Relaxed structures: Ga4Al3N5P2

One point defect at a time was put into Ga4Al3N5P2: N vacancy (site 5 of 5); Al vacancy (site 1 of 3); Ga vacancy (site 2 of 4). The perfect cell has 28 atoms. Its lattice was held, and the atoms relaxed.

Ga4Al3N5P2 (Cm), relaxed in PBEsol:
{"group": "Cm", "cell": {"a": 24.688, "b": 3.312, "c": 4.585, "beta": 100.42}, "sites": [["Al", "2a", 0.0158, 0, 0.0925], ["Al", "2a", 0.3404, 0.5, 0.8146], ["Al", "2a", 0.4121, 0, 0.4864], ["Ga", "2a", 0.0868, 0.5, 0.5707], ["Ga", "2a", 0.1495, 0, 0.1315], ["Ga", "2a", 0.2147, 0.5, 0.6955], ["Ga", "2a", 0.2799, 0, 0.2589], ["N", "2a", 0.0864, 0, 0.3332], ["N", "2a", 0.1504, 0.5, 0.8921], ["N", "2a", 0.2147, 0, 0.4516], ["N", "2a", 0.2801, 0.5, 0.0167], ["N", "2a", 0.3417, 0, 0.5992], ["P", "2a", 0.0045, 0.5, 0.747], ["P", "2a", 0.4229, 0.5, 0.1601]]}

A neutral N vacancy (site 5 of 5) in Ga4Al3N5P2 (Cm), 28-atom cell, relaxed in r2SCAN:
27
Lattice="0.9061 -3.3439 -4.534 -0.9061 -3.3439 4.534 -12.2288 1.6719 -0.1366" pbc="T T T"
Al -7.573 -1.714 -3.789
Ga -4.585 -1.606 -3.17
N -7.85 -3.368 -2.796
Ga -1.447 -1.688 -2.546
Al -9.683 -3.398 -2.279
N -4.839 -3.282 -2.079
N -1.803 -3.303 -1.487
Ga -6.612 0.02 -1.256
Ga -6.614 -3.33 -1.232
P -10.209 -1.688 -0.86
Ga -3.524 -3.231 -0.584
Al -0.324 -3.376 -0.359
N -6.852 -1.643 -0.155
N -6.817 -5.008 -0.138
N -3.754 -1.525 0.422
N -3.722 -4.874 0.556
Al -8.504 -1.683 0.752
P -0.306 -5.258 0.905
P -0.445 -1.768 1.25
Ga -5.516 -1.58 1.31
N -8.733 -3.378 1.681
Al -10.571 -3.421 2.129
Ga -2.671 -1.649 2.072
N -5.749 -3.259 2.423
P -11.088 -1.796 3.652
Ga -4.349 -3.126 3.846
Al -1.25 -3.633 3.898

A neutral N vacancy (site 5 of 5) in Ga4Al3N5P2 (Cm), 28-atom cell, relaxed in PBEsol:
27
Lattice="0.8963 -3.312 -4.4965 -0.8963 -3.312 4.4965 -12.3428 1.656 -0.1846" pbc="T T T"
Al -7.643 -1.696 -3.786
Ga -4.642 -1.592 -3.166
N -7.921 -3.332 -2.79
Ga -1.487 -1.674 -2.561
Al -9.773 -3.361 -2.314
N -4.894 -3.251 -2.081
N -1.845 -3.269 -1.482
Ga -6.673 0.023 -1.274
Ga -6.674 -3.296 -1.245
P -10.322 -1.66 -0.87
Ga -3.571 -3.203 -0.599
Al -0.339 -3.33 -0.375
N -6.869 -4.959 -0.16
N -6.91 -1.624 -0.179
N -3.794 -1.513 0.406
N -3.763 -4.835 0.528
Al -8.573 -1.66 0.713
P -0.311 -5.218 0.894
P -0.45 -1.744 1.275
Ga -5.565 -1.567 1.279
N -8.797 -3.34 1.643
Al -10.655 -3.38 2.046
Ga -2.698 -1.655 2.048
N -5.792 -3.229 2.384
P -11.173 -1.778 3.615
Al -1.22 -3.601 3.818
Ga -4.375 -3.118 3.798

A neutral Al vacancy (site 1 of 3) in Ga4Al3N5P2 (Cm), 28-atom cell, spin-polarized, relaxed in r2SCAN:
27
Lattice="0.9061 -3.3439 -4.534 -0.9061 -3.3439 4.534 -12.2288 1.6719 -0.1366" pbc="T T T"
Al -7.588 -1.671 -3.845
Ga -4.591 -1.674 -3.206
N -7.843 -3.314 -2.816
Ga -1.562 -1.663 -2.55
Al -9.672 -3.324 -2.323
N -4.836 -3.339 -2.087
N -1.796 -3.343 -1.458
Ga -6.609 -3.329 -1.24
Ga -6.616 -0.014 -1.247
P -10.198 -1.67 -0.764
Ga -3.496 -0.001 -0.654
Ga -3.538 -3.343 -0.581
Al -0.311 -3.34 -0.365
N -6.823 -5.018 -0.163
N -6.849 -1.669 -0.13
N -3.745 -5.042 0.457
N -3.749 -1.646 0.462
Al -8.476 -1.672 0.814
P -0.318 -5.494 1.005
P -0.316 -1.2 1.012
Ga -5.494 -1.669 1.344
N -8.762 -3.373 1.711
Ga -2.466 -1.681 1.989
Al -10.587 -3.363 2.205
N -5.774 -3.349 2.417
N -2.783 -3.345 2.865
P -11.192 -1.672 3.659

A neutral Al vacancy (site 1 of 3) in Ga4Al3N5P2 (Cm), 28-atom cell, spin-polarized, relaxed in PBEsol:
27
Lattice="0.8963 -3.312 -4.4965 -0.8963 -3.312 4.4965 -12.3428 1.656 -0.1846" pbc="T T T"
Al -7.677 -1.656 -3.843
Ga -4.647 -1.658 -3.203
N -7.921 -3.288 -2.813
Ga -1.59 -1.641 -2.545
Al -9.77 -3.305 -2.363
N -4.889 -3.307 -2.091
N -1.826 -3.311 -1.464
Ga -6.668 -3.299 -1.257
Ga -6.676 -0.013 -1.266
P -10.302 -1.654 -0.784
Ga -3.53 -0.001 -0.671
Ga -3.575 -3.31 -0.597
Al -0.315 -3.31 -0.387
N -6.889 -4.971 -0.185
N -6.903 -1.653 -0.155
N -3.783 -4.992 0.438
N -3.783 -1.631 0.443
Al -8.54 -1.657 0.772
P -0.308 -5.444 0.985
P -0.306 -1.187 0.995
Ga -5.537 -1.653 1.309
N -8.831 -3.336 1.676
Ga -2.484 -1.672 1.956
Al -10.677 -3.318 2.125
N -5.817 -3.316 2.377
N -2.781 -3.314 2.863
P -11.334 -1.656 3.637

A neutral Ga vacancy (site 2 of 4) in Ga4Al3N5P2 (Cm), 28-atom cell, spin-polarized, relaxed in r2SCAN:
27
Lattice="0.9061 -3.3439 -4.534 -0.9061 -3.3439 4.534 -12.2288 1.6719 -0.1366" pbc="T T T"
Al -7.55 -1.672 -3.759
Ga -4.629 -1.672 -3.249
N -7.842 -3.344 -2.833
Ga -1.645 -1.672 -2.615
Al -9.618 -3.331 -2.312
N -4.876 -3.11 -1.986
N -1.795 -3.345 -1.552
Ga -6.623 -3.291 -1.214
Ga -6.623 -0.052 -1.216
P -10.229 -1.668 -0.825
Ga -3.555 -3.347 -0.652
Ga -3.55 0.001 -0.651
Al -0.317 -3.337 -0.436
N -7.041 -1.671 -0.307
N -6.848 -5.016 -0.184
N -3.436 -1.673 0.335
N -3.762 -5.016 0.417
Al -8.434 -1.671 0.813
P -0.345 -5.014 1.144
P -0.334 -1.674 1.157
N -8.752 -3.343 1.698
Ga -2.553 -1.673 1.984
Al -10.533 -3.356 2.211
N -5.778 -3.577 2.549
N -2.687 -3.344 2.987
P -11.106 -1.675 3.688
Al -1.211 -3.351 4.11

A neutral Ga vacancy (site 2 of 4) in Ga4Al3N5P2 (Cm), 28-atom cell, spin-polarized, relaxed in PBEsol:
27
Lattice="0.8963 -3.312 -4.4965 -0.8963 -3.312 4.4965 -12.3428 1.656 -0.1846" pbc="T T T"
Al -7.603 -1.656 -3.759
Ga -4.669 -1.655 -3.242
N -7.896 -3.316 -2.843
Ga -1.703 -1.655 -2.598
Al -9.686 -3.298 -2.371
N -4.916 -3.1 -2.003
N -1.831 -3.312 -1.543
Ga -6.655 -3.276 -1.249
Ga -6.659 -0.037 -1.247
P -10.343 -1.657 -0.824
Ga -3.606 -3.28 -0.639
Ga -3.602 -0.031 -0.637
Al -0.334 -3.301 -0.466
N -7.14 -1.657 -0.387
N -6.894 -4.967 -0.215
N -3.796 -4.967 0.396
N -3.543 -1.656 0.353
Al -8.497 -1.658 0.772
P -0.341 -4.967 1.175
P -0.309 -1.658 1.207
N -8.809 -3.309 1.654
Ga -2.616 -1.657 1.933
Al -10.604 -3.325 2.126
N -5.813 -3.522 2.495
N -2.712 -3.311 2.96
P -11.202 -1.654 3.653
Al -1.211 -3.324 4.041
